Relaxed structures: Cu2CdSnTe4

A uniaxial stress strained Cu2CdSnTe4 along [001]. Positive strain is tensile. The atoms and the rest of the lattice relaxed, so that the only stress is the imposed one.

Cu2CdSnTe4 (I-42m), relaxed in revPBE0 (our DFT code):
{"group": "I-42m", "cell": {"a": 6.321, "c": 12.457}, "sites": [["Cd", "2a", 0, 0, 0], ["Cu", "4d", 0, 0.5, 0.25], ["Sn", "2b", 0, 0, 0.5], ["Te", "8i", 0.2451, 0.2451, 0.6387]]}

Cu2CdSnTe4 (I-42m), -1.6% uniaxial strain along [001], relaxed in r2SCAN (our DFT code):
{"group": "I-42m", "cell": {"a": 6.292, "c": 12.174}, "sites": [["Cd", "2a", 0, 0, 0], ["Cu", "4d", 0, 0.5, 0.25], ["Sn", "2b", 0, 0, 0.5], ["Te", "8i", 0.2473, 0.2473, 0.6422]]}

Cu2CdSnTe4 (I-42m), -1.6% uniaxial strain along [001], relaxed in PBEsol (our DFT code):
{"group": "I-42m", "cell": {"a": 6.234, "c": 12.073}, "sites": [["Cd", "2a", 0, 0, 0], ["Cu", "4d", 0, 0.5, 0.25], ["Sn", "2b", 0, 0, 0.5], ["Te", "8i", 0.2492, 0.2492, 0.6436]]}

Cu2CdSnTe4 (I-42m), -1.6% uniaxial strain along [001], relaxed in LDA (GPAW):
{"group": "I-42m", "cell": {"a": 6.147, "c": 11.935}, "sites": [["Cd", "2a", 0, 0, 0], ["Cu", "4d", 0, 0.5, 0.25], ["Sn", "2b", 0, 0, 0.5], ["Te", "8i", 0.2499, 0.2499, 0.1435]]}

Cu2CdSnTe4 (I-42m), -1.6% uniaxial strain along [001], relaxed in r2SCAN+rVV10 (our DFT code):
{"group": "I-42m", "cell": {"a": 6.256, "c": 12.11}, "sites": [["Cd", "2a", 0, 0, 0], ["Cu", "4d", 0, 0.5, 0.25], ["Sn", "2b", 0, 0, 0.5], ["Te", "8i", 0.2477, 0.2477, 0.6424]]}

Cu2CdSnTe4 (I-42m), -1.6% uniaxial strain along [001], relaxed in revPBE0 (our DFT code):
{"group": "I-42m", "cell": {"a": 6.357, "c": 12.256}, "sites": [["Cd", "2a", 0, 0, 0], ["Cu", "4d", 0, 0.5, 0.25], ["Sn", "2b", 0, 0, 0.5], ["Te", "8i", 0.2449, 0.2449, 0.6393]]}

Cu2CdSnTe4 (I-42m), -1.6% uniaxial strain along [001], relaxed in HSE06 (our DFT code):
{"group": "I-42m", "cell": {"a": 6.318, "c": 12.178}, "sites": [["Cd", "2a", 0, 0, 0], ["Cu", "4d", 0, 0.5, 0.25], ["Sn", "2b", 0, 0, 0.5], ["Te", "8i", 0.2456, 0.2456, 0.64]]}

Cu2CdSnTe4 (I-42m), -0.8% uniaxial strain along [001], relaxed in r2SCAN (our DFT code):
{"group": "I-42m", "cell": {"a": 6.273, "c": 12.273}, "sites": [["Cd", "2a", 0, 0, 0], ["Cu", "4d", 0, 0.5, 0.25], ["Sn", "2b", 0, 0, 0.5], ["Te", "8i", 0.2474, 0.2474, 0.6419]]}

Cu2CdSnTe4 (I-42m), -0.8% uniaxial strain along [001], relaxed in PBEsol (our DFT code):
{"group": "I-42m", "cell": {"a": 6.215, "c": 12.172}, "sites": [["Cd", "2a", 0, 0, 0], ["Cu", "4d", 0, 0.5, 0.25], ["Sn", "2b", 0, 0, 0.5], ["Te", "8i", 0.2493, 0.2493, 0.6434]]}

Cu2CdSnTe4 (I-42m), -0.8% uniaxial strain along [001], relaxed in LDA (GPAW):
{"group": "I-42m", "cell": {"a": 6.128, "c": 12.032}, "sites": [["Cd", "2a", 0, 0, 0], ["Cu", "4d", 0, 0.5, 0.25], ["Sn", "2b", 0, 0, 0.5], ["Te", "8i", 0.2498, 0.2498, 0.1433]]}

Cu2CdSnTe4 (I-42m), -0.8% uniaxial strain along [001], relaxed in r2SCAN+rVV10 (our DFT code):
{"group": "I-42m", "cell": {"a": 6.236, "c": 12.208}, "sites": [["Cd", "2a", 0, 0, 0], ["Cu", "4d", 0, 0.5, 0.25], ["Sn", "2b", 0, 0, 0.5], ["Te", "8i", 0.2478, 0.2478, 0.6422]]}

Cu2CdSnTe4 (I-42m), -0.8% uniaxial strain along [001], relaxed in revPBE0 (our DFT code):
{"group": "I-42m", "cell": {"a": 6.339, "c": 12.356}, "sites": [["Cd", "2a", 0, 0, 0], ["Cu", "4d", 0, 0.5, 0.25], ["Sn", "2b", 0, 0, 0.5], ["Te", "8i", 0.245, 0.245, 0.639]]}

Cu2CdSnTe4 (I-42m), -0.8% uniaxial strain along [001], relaxed in HSE06 (our DFT code):
{"group": "I-42m", "cell": {"a": 6.299, "c": 12.277}, "sites": [["Cd", "2a", 0, 0, 0], ["Cu", "4d", 0, 0.5, 0.25], ["Sn", "2b", 0, 0, 0.5], ["Te", "8i", 0.2457, 0.2457, 0.6397]]}

Cu2CdSnTe4 (I-42m), +0.8% uniaxial strain along [001], relaxed in r2SCAN (our DFT code):
{"group": "I-42m", "cell": {"a": 6.235, "c": 12.471}, "sites": [["Cd", "2a", 0, 0, 0], ["Cu", "4d", 0, 0.5, 0.25], ["Sn", "2b", 0, 0, 0.5], ["Te", "8i", 0.2476, 0.2476, 0.6415]]}

Cu2CdSnTe4 (I-42m), +0.8% uniaxial strain along [001], relaxed in PBEsol (our DFT code):
{"group": "I-42m", "cell": {"a": 6.176, "c": 12.368}, "sites": [["Cd", "2a", 0, 0, 0], ["Cu", "4d", 0, 0.5, 0.25], ["Sn", "2b", 0, 0, 0.5], ["Te", "8i", 0.2494, 0.2494, 0.6429]]}

Cu2CdSnTe4 (I-42m), +0.8% uniaxial strain along [001], relaxed in LDA (GPAW):
{"group": "I-42m", "cell": {"a": 6.09, "c": 12.226}, "sites": [["Cd", "2a", 0, 0, 0], ["Cu", "4d", 0, 0.5, 0.25], ["Sn", "2b", 0, 0, 0.5], ["Te", "8i", 0.2497, 0.2497, 0.1429]]}

Cu2CdSnTe4 (I-42m), +0.8% uniaxial strain along [001], relaxed in r2SCAN+rVV10 (our DFT code):
{"group": "I-42m", "cell": {"a": 6.197, "c": 12.405}, "sites": [["Cd", "2a", 0, 0, 0], ["Cu", "4d", 0, 0.5, 0.25], ["Sn", "2b", 0, 0, 0.5], ["Te", "8i", 0.2479, 0.2479, 0.6417]]}

Cu2CdSnTe4 (I-42m), +0.8% uniaxial strain along [001], relaxed in revPBE0 (our DFT code):
{"group": "I-42m", "cell": {"a": 6.302, "c": 12.555}, "sites": [["Cd", "2a", 0, 0, 0], ["Cu", "4d", 0, 0.5, 0.25], ["Sn", "2b", 0, 0, 0.5], ["Te", "8i", 0.2451, 0.2451, 0.6384]]}

Cu2CdSnTe4 (I-42m), +0.8% uniaxial strain along [001], relaxed in HSE06 (our DFT code):
{"group": "I-42m", "cell": {"a": 6.262, "c": 12.475}, "sites": [["Cd", "2a", 0, 0, 0], ["Cu", "4d", 0, 0.5, 0.25], ["Sn", "2b", 0, 0, 0.5], ["Te", "8i", 0.2458, 0.2458, 0.6392]]}

Cu2CdSnTe4 (I-42m), +1.6% uniaxial strain along [001], relaxed in r2SCAN (our DFT code):
{"group": "I-42m", "cell": {"a": 6.216, "c": 12.57}, "sites": [["Cd", "2a", 0, 0, 0], ["Cu", "4d", 0, 0.5, 0.25], ["Sn", "2b", 0, 0, 0.5], ["Te", "8i", 0.2476, 0.2476, 0.6413]]}

Cu2CdSnTe4 (I-42m), +1.6% uniaxial strain along [001], relaxed in PBEsol (our DFT code):
{"group": "I-42m", "cell": {"a": 6.157, "c": 12.466}, "sites": [["Cd", "2a", 0, 0, 0], ["Cu", "4d", 0, 0.5, 0.25], ["Sn", "2b", 0, 0, 0.5], ["Te", "8i", 0.2495, 0.2495, 0.6427]]}

Cu2CdSnTe4 (I-42m), +1.6% uniaxial strain along [001], relaxed in LDA (GPAW):
{"group": "I-42m", "cell": {"a": 6.071, "c": 12.323}, "sites": [["Cd", "2a", 0, 0, 0], ["Cu", "4d", 0, 0.5, 0.25], ["Sn", "2b", 0, 0, 0.5], ["Te", "8i", 0.2496, 0.2496, 0.1426]]}

Cu2CdSnTe4 (I-42m), +1.6% uniaxial strain along [001], relaxed in BEEF-vdW (VASP):
{"group": "I-42m", "cell": {"a": 6.347, "c": 12.792}, "sites": [["Cd", "2a", 0, 0, 0], ["Cu", "4d", 0, 0.5, 0.25], ["Sn", "2b", 0, 0, 0.5], ["Te", "8i", 0.2474, 0.2474, 0.6411]]}

Cu2CdSnTe4 (I-42m), +1.6% uniaxial strain along [001], relaxed in r2SCAN+rVV10 (our DFT code):
{"group": "I-42m", "cell": {"a": 6.178, "c": 12.503}, "sites": [["Cd", "2a", 0, 0, 0], ["Cu", "4d", 0, 0.5, 0.25], ["Sn", "2b", 0, 0, 0.5], ["Te", "8i", 0.248, 0.248, 0.6415]]}

Cu2CdSnTe4 (I-42m), +1.6% uniaxial strain along [001], relaxed in revPBE0 (our DFT code):
{"group": "I-42m", "cell": {"a": 6.285, "c": 12.655}, "sites": [["Cd", "2a", 0, 0, 0], ["Cu", "4d", 0, 0.5, 0.25], ["Sn", "2b", 0, 0, 0.5], ["Te", "8i", 0.2452, 0.2452, 0.6381]]}

Cu2CdSnTe4 (I-42m), +1.6% uniaxial strain along [001], relaxed in HSE06 (our DFT code):
{"group": "I-42m", "cell": {"a": 6.244, "c": 12.574}, "sites": [["Cd", "2a", 0, 0, 0], ["Cu", "4d", 0, 0.5, 0.25], ["Sn", "2b", 0, 0, 0.5], ["Te", "8i", 0.2459, 0.2459, 0.6389]]}

Cu2CdSnTe4 (I-42m), +1.6% uniaxial strain along [001], other dimensions held, relaxed in r2SCAN (our DFT code):
{"group": "I-42m", "cell": {"a": 6.254, "c": 12.57}, "sites": [["Cd", "2a", 0, 0, 0], ["Cu", "4d", 0, 0.5, 0.25], ["Sn", "2b", 0, 0, 0.5], ["Te", "8i", 0.2474, 0.2474, 0.6413]]}

Cu2CdSnTe4 (I-42m), +1.6% uniaxial strain along [001], other dimensions held, relaxed in PBEsol (our DFT code):
{"group": "I-42m", "cell": {"a": 6.195, "c": 12.466}, "sites": [["Cd", "2a", 0, 0, 0], ["Cu", "4d", 0, 0.5, 0.25], ["Sn", "2b", 0, 0, 0.5], ["Te", "8i", 0.2493, 0.2493, 0.6428]]}

Cu2CdSnTe4 (I-42m), +1.6% uniaxial strain along [001], other dimensions held, relaxed in LDA (GPAW):
{"group": "I-42m", "cell": {"a": 6.109, "c": 12.323}, "sites": [["Cd", "2a", 0, 0, 0], ["Cu", "4d", 0, 0.5, 0.25], ["Sn", "2b", 0, 0, 0.5], ["Te", "8i", 0.2498, 0.2498, 0.1427]]}

Cu2CdSnTe4 (I-42m), +1.6% uniaxial strain along [001], other dimensions held, relaxed in r2SCAN+rVV10 (our DFT code):
{"group": "I-42m", "cell": {"a": 6.216, "c": 12.503}, "sites": [["Cd", "2a", 0, 0, 0], ["Cu", "4d", 0, 0.5, 0.25], ["Sn", "2b", 0, 0, 0.5], ["Te", "8i", 0.2478, 0.2478, 0.6415]]}

Cu2CdSnTe4 (I-42m), +1.6% uniaxial strain along [001], other dimensions held, relaxed in revPBE0 (our DFT code):
{"group": "I-42m", "cell": {"a": 6.322, "c": 12.655}, "sites": [["Cd", "2a", 0, 0, 0], ["Cu", "4d", 0, 0.5, 0.25], ["Sn", "2b", 0, 0, 0.5], ["Te", "8i", 0.2449, 0.2449, 0.638]]}

Cu2CdSnTe4 (I-42m), +1.6% uniaxial strain along [001], other dimensions held, relaxed in HSE06 (our DFT code):
{"group": "I-42m", "cell": {"a": 6.281, "c": 12.574}, "sites": [["Cd", "2a", 0, 0, 0], ["Cu", "4d", 0, 0.5, 0.25], ["Sn", "2b", 0, 0, 0.5], ["Te", "8i", 0.2456, 0.2456, 0.6388]]}
